Relaxed structures: ZnIn3AsSe4

In ZnIn3AsSe4, one In atom in 12 (site 2 of 3) was replaced by Ge, Cd or Hf. All runs used one cell of 36 atoms, in which the atoms and the lattice relaxed.

ZnIn3AsSe4 (P1), relaxed in r2SCAN:
36
Lattice="-5.8554 -6.4869 6.5677 5.875 -6.5001 6.5792 5.8442 6.5703 6.5748" pbc="T T T"
In 0.099 -1.296 3.949
Se 1.688 0.695 4.541
In -2.86 -3.95 5.318
In 3.005 -3.957 5.324
As -1.487 -1.828 5.951
As 4.378 -1.835 5.957
Zn 0.009 -6.481 6.579
Zn 5.874 -6.488 6.585
Zn 2.926 0.051 6.58
Se 1.553 -4.704 7.363
Se 4.47 1.828 7.363
In 0.124 -2.576 7.859
In 5.989 -2.582 7.864
Se -1.403 -7.003 8.535
Se 4.462 -7.01 8.541
Se 1.514 -0.471 8.536
Se 7.38 -0.478 8.542
Se -1.475 -3.395 9.805
Se 4.39 -3.401 9.811
Se 7.308 3.131 9.812
In 0.109 -7.79 10.522
In 3.026 -1.258 10.523
In 8.892 -1.265 10.529
Se 1.698 -5.799 11.114
Se 4.615 0.733 11.115
In 0.067 -3.912 11.892
In 5.932 -3.918 11.898
As 1.44 -1.79 12.525
As 7.305 -1.796 12.531
Zn 2.936 -6.443 13.153
Se 1.562 -11.198 13.936
Se 4.48 -4.666 13.937
In 3.051 -2.537 14.433
In 8.916 -2.544 14.439
Se 7.317 -3.363 16.385
Se 4.625 -5.76 17.688

Ge substituting for In (site 2 of 3) in ZnIn3AsSe4 (P1), 1 in 12, spin-polarized, relaxed in r2SCAN:
36
Lattice="-5.8682 -6.4883 6.5546 5.8402 -6.488 6.5374 5.8248 6.5814 6.5427" pbc="T T T"
In 0.055 -1.268 3.905
Se 1.668 0.701 4.5
In -2.866 -3.963 5.274
In 2.972 -3.939 5.293
As -1.518 -1.824 5.911
As 4.356 -1.825 5.933
Zn 2.892 0.053 6.539
Zn 0.012 -6.491 6.579
Se 1.538 -4.692 7.343
Se 4.39 1.874 7.299
In 0.095 -2.57 7.816
In 5.969 -2.582 7.833
Se 4.388 -6.981 8.441
Se -1.442 -6.994 8.504
Se 1.485 -0.466 8.496
Se 7.333 -0.464 8.519
Se -1.514 -3.391 9.754
Se 4.384 -3.4 9.791
Se 7.246 3.161 9.755
In 0.071 -7.787 10.482
In 3.003 -1.26 10.476
In 8.862 -1.248 10.501
Se 1.658 -5.795 11.07
Se 4.603 0.723 11.069
In 0.025 -3.905 11.836
In 5.918 -3.902 11.89
As 1.397 -1.781 12.464
As 7.334 -1.803 12.565
Zn -0.025 -12.952 13.07
Zn 2.883 -6.433 13.117
Se 1.529 -11.191 13.862
Se 4.429 -4.655 13.899
In 2.997 -2.524 14.377
Ge 8.888 -2.523 14.416
Se 7.258 -3.336 16.255
Se 4.566 -5.717 17.583

Ge substituting for In (site 2 of 3) in ZnIn3AsSe4 (P1), 1 in 12, spin-polarized, relaxed in PBEsol:
36
Lattice="-5.7796 -6.4171 6.4827 5.7744 -6.4239 6.4785 5.7512 6.5098 6.4844" pbc="T T T"
In 0.076 -1.252 3.865
Se 1.707 0.71 4.412
In -2.818 -3.933 5.203
In 2.94 -3.904 5.228
As -1.501 -1.79 5.86
As 4.302 -1.79 5.881
Zn 0.005 -6.403 6.523
Zn 5.755 -6.379 6.473
Zn 2.84 0.076 6.49
Se -4.203 -4.679 7.29
Se 1.572 -4.671 7.316
Se 4.377 1.83 7.286
In 0.11 -2.56 7.746
In 5.908 -2.572 7.766
Se -1.451 -6.872 8.434
Se 4.297 -6.869 8.385
Se 1.433 -0.417 8.432
Se 7.2 -0.416 8.463
Se -1.531 -3.41 9.64
Se 7.113 3.067 9.649
Se 4.288 -3.434 9.67
In 0.105 -7.697 10.364
In 2.991 -1.249 10.364
In 8.773 -1.229 10.397
Se 1.707 -5.715 10.923
Se 4.611 0.724 10.919
In 0.033 -3.87 11.706
In 5.848 -3.873 11.754
As 1.383 -1.749 12.348
As 7.241 -1.776 12.449
Zn 2.842 -6.343 13.007
Se 4.432 -4.634 13.81
In 2.982 -2.513 14.244
Ge 8.793 -2.508 14.286
Se 7.151 -3.354 16.071
Se 4.588 -5.638 17.37

Cd substituting for In (site 2 of 3) in ZnIn3AsSe4 (P1), 1 in 12, relaxed in r2SCAN:
36
Lattice="-5.84 -6.4868 6.5641 5.8287 -6.479 6.5693 5.8218 6.589 6.5835" pbc="T T T"
In 0.088 -1.246 3.915
Se 1.7 0.715 4.556
In 2.974 -3.952 5.304
In -2.876 -3.932 5.298
As -1.478 -1.819 5.931
As 4.338 -1.832 5.948
Zn 5.827 -6.454 6.599
Zn 2.931 0.074 6.594
Se 1.527 -4.696 7.35
Se 4.471 1.812 7.359
In 0.108 -2.56 7.859
In 5.945 -2.572 7.86
Se -1.414 -7.001 8.524
Se 4.424 -6.912 8.536
Se 1.493 -0.45 8.533
Se 7.32 -0.446 8.516
Se -1.491 -3.378 9.801
Se 4.343 -3.379 9.809
Se 7.251 3.168 9.808
In 0.105 -7.8 10.515
In 3 -1.227 10.527
In 8.798 -1.236 10.547
Se 1.684 -5.786 11.077
Se 4.592 0.766 11.106
In 0.043 -3.913 11.897
In 5.903 -3.866 11.898
As 1.409 -1.773 12.522
As 7.274 -1.777 12.57
Zn 2.901 -6.416 13.128
Zn 5.819 0.1 13.146
Se 1.557 -11.175 13.944
Se 4.445 -4.649 13.929
In 3.02 -2.518 14.427
Cd 8.906 -2.504 14.508
Se 7.222 -3.362 16.406
Se 4.579 -5.742 17.68

Cd substituting for In (site 2 of 3) in ZnIn3AsSe4 (P1), 1 in 12, relaxed in PBEsol:
36
Lattice="-5.7419 -6.4044 6.4858 5.7719 -6.4252 6.4993 5.7331 6.5023 6.5101" pbc="T T T"
In 0.103 -1.231 3.858
Se 1.73 0.724 4.464
In -2.833 -3.896 5.216
In 2.945 -3.927 5.227
As -1.463 -1.783 5.869
As 4.281 -1.803 5.881
Zn 0.003 -6.405 6.491
Zn 5.752 -6.378 6.538
Zn 2.878 0.089 6.535
Se -4.157 -4.659 7.336
Se 1.569 -4.675 7.316
Se 4.468 1.749 7.344
In 0.124 -2.554 7.772
In 5.883 -2.573 7.774
Se -1.413 -6.869 8.443
Se 7.19 -0.414 8.449
Se 4.335 -6.817 8.456
Se 1.435 -0.402 8.456
Se -1.505 -3.403 9.673
Se 4.25 -3.416 9.68
Se 7.102 3.058 9.681
In 0.148 -7.714 10.377
In 2.987 -1.222 10.396
In 8.707 -1.248 10.425
Se 1.74 -5.709 10.912
Se 4.588 0.767 10.936
In 5.839 -3.841 11.749
In 0.053 -3.889 11.752
As 1.391 -1.744 12.382
As 7.196 -1.763 12.456
Zn 2.871 -6.335 12.998
Se 4.451 -4.63 13.823
In 3.002 -2.511 14.267
Cd 8.825 -2.537 14.343
Se 7.103 -3.401 16.191
Se 4.602 -5.677 17.435

Hf substituting for In (site 2 of 3) in ZnIn3AsSe4 (P1), 1 in 12, spin-polarized, relaxed in r2SCAN:
36
Lattice="-5.8935 -6.4448 6.5736 5.8946 -6.4447 6.5818 5.8785 6.5857 6.6348" pbc="T T T"
In 0.109 -1.264 3.98
Se 1.682 0.732 4.571
In 3.006 -3.924 5.342
In -2.839 -3.932 5.385
As -1.493 -1.785 5.987
As 4.369 -1.797 5.99
Zn 2.882 0.049 6.606
Se 4.445 1.889 7.332
Se 1.545 -4.667 7.376
In 0.127 -2.528 7.888
In 5.995 -2.526 7.894
Se 4.507 -7.036 8.483
Se -1.431 -6.936 8.513
Se 1.507 -0.415 8.588
Se 7.4 -0.438 8.59
Se 4.391 -3.355 9.83
Se -1.486 -3.335 9.823
Se 7.353 3.172 9.886
In 0.037 -7.675 10.551
In 3.054 -1.203 10.556
In 8.909 -1.214 10.594
Se 1.695 -5.734 11.15
Se 4.653 0.781 11.17
In 0.09 -3.817 11.888
In 5.932 -3.821 11.942
As 1.47 -1.716 12.566
As 7.4 -1.776 12.667
Zn 2.924 -6.361 13.205
Zn 5.904 0.12 13.207
Se 1.528 -11.107 13.952
Se 4.475 -4.593 13.985
In 3.054 -2.467 14.503
Hf 8.991 -2.512 14.585
Se 7.405 -3.185 16.476
Se 4.617 -5.651 17.72
Zn 5.901 -6.276 19.713

Hf substituting for In (site 2 of 3) in ZnIn3AsSe4 (P1), 1 in 12, spin-polarized, relaxed in PBEsol:
36
Lattice="-5.8085 -6.3868 6.5017 5.8266 -6.3936 6.5183 5.8032 6.5189 6.5633" pbc="T T T"
In 0.119 -1.254 3.924
Se 1.717 0.737 4.471
In -2.785 -3.915 5.322
In 2.97 -3.896 5.27
As -1.481 -1.753 5.927
As 4.313 -1.769 5.931
Zn 0.02 -6.386 6.516
Zn 2.823 0.064 6.544
Se 1.579 -4.654 7.345
Se 4.419 1.848 7.295
In 0.142 -2.523 7.805
In 5.934 -2.522 7.823
Se 4.397 -6.953 8.395
Se -1.443 -6.825 8.436
Se 1.454 -0.374 8.514
Se 7.264 -0.391 8.537
Se -1.509 -3.366 9.691
Se 4.298 -3.387 9.713
Se 7.215 3.076 9.759
In 0.069 -7.592 10.428
In 3.04 -1.195 10.436
In 8.827 -1.208 10.479
Se 1.751 -5.673 10.998
Se 4.665 0.778 11.006
In 0.098 -3.794 11.738
In 5.866 -3.81 11.803
As 1.455 -1.694 12.438
As 7.315 -1.76 12.551
Zn 2.877 -6.288 13.096
Se 1.56 -11.047 13.856
Se 4.477 -4.586 13.887
In 3.037 -2.467 14.357
Hf 8.875 -2.526 14.453
Se 7.272 -3.24 16.293
Se 4.626 -5.592 17.485
Zn 5.824 -6.213 19.511
